Relaxed structures: ZrAgCu

In ZrAgCu, one Zr atom in 12 was replaced by Sc, Nb or Hf. All runs used one cell of 36 atoms, in which the atoms and the lattice relaxed.

ZrAgCu (P-6m2), relaxed in r2SCAN:
{"group": "P-6m2", "cell": {"a": 4.543, "c": 2.827}, "sites": [["Ag", "1b", 0, 0, 0.5], ["Cu", "1f", "2/3", "1/3", 0.5], ["Zr", "1c", "1/3", "2/3", 0]]}

ZrAgCu (P-6m2), relaxed in HSE06:
{"group": "P-6m2", "cell": {"a": 4.586, "c": 2.81}, "sites": [["Ag", "1b", 0, 0, 0.5], ["Cu", "1d", "1/3", "2/3", 0.5], ["Zr", "1e", "2/3", "1/3", 0]]}

Sc substituting for Zr in ZrAgCu (P-6m2), 1 in 12, relaxed in r2SCAN:
{"group": "P-6m2", "cell": {"a": 9.061, "c": 8.548}, "sites": [["Ag", "1d", "1/3", "2/3", 0.5], ["Ag", "2h", "1/3", "2/3", 0.1666], ["Ag", "3k", 0.3336, 0.1668, 0.5], ["Ag", "6n", 0.3317, 0.1658, 0.166], ["Cu", "1f", "2/3", "1/3", 0.5], ["Cu", "2i", "2/3", "1/3", 0.1627], ["Cu", "3k", 0.1666, 0.3332, 0.5], ["Cu", "6n", 0.1668, 0.3337, 0.1694], ["Sc", "1a", 0, 0, 0], ["Zr", "2g", 0, 0, 0.3355], ["Zr", "3j", 0.0008, 0.5004, 0], ["Zr", "6n", 0.5004, 0.0008, 0.3334]]}

Sc substituting for Zr in ZrAgCu (P-6m2), 1 in 12, relaxed in PBEsol:
{"group": "P-6m2", "cell": {"a": 8.993, "c": 8.437}, "sites": [["Ag", "1d", "1/3", "2/3", 0.5], ["Ag", "2h", "1/3", "2/3", 0.1665], ["Ag", "3k", 0.3335, 0.1667, 0.5], ["Ag", "6n", 0.332, 0.166, 0.1661], ["Cu", "1f", "2/3", "1/3", 0.5], ["Cu", "2i", "2/3", "1/3", 0.1634], ["Cu", "3k", 0.1666, 0.3332, 0.5], ["Cu", "6n", 0.1669, 0.3338, 0.1685], ["Sc", "1a", 0, 0, 0], ["Zr", "2g", 0, 0, 0.3353], ["Zr", "3j", 0.0006, 0.5003, 0], ["Zr", "6n", 0.5003, 0.0007, 0.3335]]}

Sc substituting for Zr in ZrAgCu (P-6m2), 1 in 12, relaxed in HSE06:
{"group": "P-6m2", "cell": {"a": 9.152, "c": 8.503}, "sites": [["Ag", "1d", "1/3", "2/3", 0.5], ["Ag", "2h", "1/3", "2/3", 0.1663], ["Ag", "3k", 0.3339, 0.167, 0.5], ["Ag", "6n", 0.3319, 0.166, 0.1664], ["Cu", "1f", "2/3", "1/3", 0.5], ["Cu", "2i", "2/3", "1/3", 0.1635], ["Cu", "3k", 0.1666, 0.3332, 0.5], ["Cu", "6n", 0.1668, 0.3337, 0.1686], ["Sc", "1a", 0, 0, 0], ["Zr", "2g", 0, 0, 0.3382], ["Zr", "3j", 0.0005, 0.5003, 0], ["Zr", "6n", 0.5002, 0.0004, 0.3336]]}

Nb substituting for Zr in ZrAgCu (P-6m2), 1 in 12, relaxed in r2SCAN:
{"group": "P-6m2", "cell": {"a": 9.087, "c": 8.412}, "sites": [["Ag", "1d", "1/3", "2/3", 0.5], ["Ag", "2h", "1/3", "2/3", 0.1665], ["Ag", "3k", 0.3311, 0.1655, 0.5], ["Ag", "6n", 0.3329, 0.1665, 0.1651], ["Cu", "1f", "2/3", "1/3", 0.5], ["Cu", "2i", "2/3", "1/3", 0.1686], ["Cu", "3k", 0.1663, 0.3325, 0.5], ["Cu", "6n", 0.1659, 0.3319, 0.1605], ["Nb", "1a", 0, 0, 0], ["Zr", "2g", 0, 0, 0.3205], ["Zr", "3j", 0.5004, 0.0009, 0], ["Zr", "6n", 0.0002, 0.5001, 0.3334]]}

Nb substituting for Zr in ZrAgCu (P-6m2), 1 in 12, relaxed in PBEsol:
{"group": "P-6m2", "cell": {"a": 9.003, "c": 8.345}, "sites": [["Ag", "1d", "1/3", "2/3", 0.5], ["Ag", "2h", "1/3", "2/3", 0.1665], ["Ag", "3k", 0.3315, 0.1657, 0.5], ["Ag", "6n", 0.3328, 0.1664, 0.1652], ["Cu", "1f", "2/3", "1/3", 0.5], ["Cu", "2i", "2/3", "1/3", 0.1683], ["Cu", "3k", 0.1663, 0.3327, 0.5], ["Cu", "6n", 0.166, 0.3319, 0.1611], ["Nb", "1a", 0, 0, 0], ["Zr", "2g", 0, 0, 0.322], ["Zr", "3j", 0.5004, 0.0008, 0], ["Zr", "6n", 0.0002, 0.5001, 0.3333]]}

Nb substituting for Zr in ZrAgCu (P-6m2), 1 in 12, relaxed in HSE06:
{"group": "P-6m2", "cell": {"a": 9.168, "c": 8.373}, "sites": [["Ag", "1d", "1/3", "2/3", 0.5], ["Ag", "2h", "1/3", "2/3", 0.1666], ["Ag", "3k", 0.3306, 0.1653, 0.5], ["Ag", "6n", 0.333, 0.1665, 0.1651], ["Cu", "1f", "2/3", "1/3", 0.5], ["Cu", "2i", "2/3", "1/3", 0.1674], ["Cu", "3k", 0.1663, 0.3326, 0.5], ["Cu", "6n", 0.166, 0.332, 0.1616], ["Nb", "1a", 0, 0, 0], ["Zr", "2g", 0, 0, 0.3171], ["Zr", "3j", 0.5002, 0.0005, 0], ["Zr", "6n", 0.5, 0, 0.3336]]}

Hf substituting for Zr in ZrAgCu (P-6m2), 1 in 12, relaxed in r2SCAN:
{"group": "P-6m2", "cell": {"a": 9.079, "c": 8.483}, "sites": [["Ag", "1d", "1/3", "2/3", 0.5], ["Ag", "2h", "1/3", "2/3", 0.1664], ["Ag", "3k", 0.3336, 0.1668, 0.5], ["Ag", "6n", 0.3325, 0.1662, 0.1662], ["Cu", "1f", "2/3", "1/3", 0.5], ["Cu", "2i", "2/3", "1/3", 0.167], ["Cu", "3k", 0.1667, 0.3334, 0.5], ["Cu", "6n", 0.1662, 0.3324, 0.1647], ["Hf", "1a", 0, 0, 0], ["Zr", "2g", 0, 0, 0.3343], ["Zr", "3j", 0.5002, 0.0004, 0], ["Zr", "6n", 0.0001, 0.5, 0.3331]]}

Hf substituting for Zr in ZrAgCu (P-6m2), 1 in 12, relaxed in PBEsol:
{"group": "P-6m2", "cell": {"a": 9.003, "c": 8.399}, "sites": [["Ag", "1d", "1/3", "2/3", 0.5], ["Ag", "2h", "1/3", "2/3", 0.1665], ["Ag", "3k", 0.3335, 0.1668, 0.5], ["Ag", "6n", 0.3326, 0.1663, 0.1663], ["Cu", "1f", "2/3", "1/3", 0.5], ["Cu", "2i", "2/3", "1/3", 0.1669], ["Cu", "3k", 0.1667, 0.3334, 0.5], ["Cu", "6n", 0.1663, 0.3326, 0.1653], ["Hf", "1a", 0, 0, 0], ["Zr", "2g", 0, 0, 0.3341], ["Zr", "3j", 0.5001, 0.0002, 0], ["Zr", "6n", 0, 0.5, 0.3332]]}

Hf substituting for Zr in ZrAgCu (P-6m2), 1 in 12, relaxed in HSE06:
{"group": "P-6m2", "cell": {"a": 9.168, "c": 8.436}, "sites": [["Ag", "1d", "1/3", "2/3", 0.5], ["Ag", "2h", "1/3", "2/3", 0.1665], ["Ag", "3k", 0.3338, 0.1669, 0.5], ["Ag", "6n", 0.3326, 0.1663, 0.1664], ["Cu", "1f", "2/3", "1/3", 0.5], ["Cu", "2i", "2/3", "1/3", 0.1665], ["Cu", "3k", 0.1668, 0.3335, 0.5], ["Cu", "6n", 0.1663, 0.3326, 0.1653], ["Hf", "1a", 0, 0, 0], ["Zr", "2g", 0, 0, 0.3355], ["Zr", "3j", 0.5001, 0.0002, 0], ["Zr", "6n", 0.0001, 0.5, 0.3332]]}
